Tetragonal Pb2CuMgO4 from first principles

This crystal was modelled from Pb2CuHgO4 (P4/mmm; itself made from HgBa2CuO4 by substitution) by replacing Hg by Mg.

Method
Structure relaxed by PBE in a DFT program. Relaxed separately: the machine-learned potential MACE-MPA-0 and r2SCAN.

Computing times, on virtual CPUs of a shared Intel Xeon (Granite Rapids) server
Method | k-points | One run
PBE | 10×10×4 | 2 min on 1 CPU
r2SCAN | 10×10×4 | 70 s on 1 CPU
MACE-MPA-0 | n/a | 1.1 s on 1 CPU
One run is the wall time to compute the 8-atom cell from scratch, at fixed geometry with those k-points, plus any analysis of its bands, orbitals and charges, which differs between methods.

A machine-learned potential finds that this structure, once disturbed, distorts and gains at least 321 meV per atom. The density of states is a broadened average over interpolated bands, and can be 20% or more from the value at the Fermi level itself.

Structure
The crystal is tetragonal (P4/mmm). Its primitive cell in JSON:
{"lattice_angstrom": [[3.8608, 0.0, 0.0], [0.0, 3.8608, 0.0], [0.0, 0.0, 8.9893]], "species": ["O", "O", "O", "O", "Cu", "Mg", "Pb", "Pb"], "fractional": [[0.0, 0.0, 0.7951], [0.0, 0.0, 0.2049], [0.0, 0.5, 0.5], [0.5, 0.0, 0.5], [0.0, 0.0, 0.5], [0.0, 0.0, 0.0], [0.5, 0.5, 0.6962], [0.5, 0.5, 0.3038]]}

Properties
Method | Formation energy (eV/atom) | Volume per atom (Å³) | Density of states at E_F (states/eV per atom)
PBE | −0.910 | 16.75 | 0.13
MACE-MPA-0 | −1.075 | 16.63 | n/a
r2SCAN | −1.045 | 16.05 | 0.14

It has no band gap in PBE, and the states at the Fermi level are mainly Cu d and O p.

Stability
At 0 K, PBE finds a vibration that is very soft or unstable.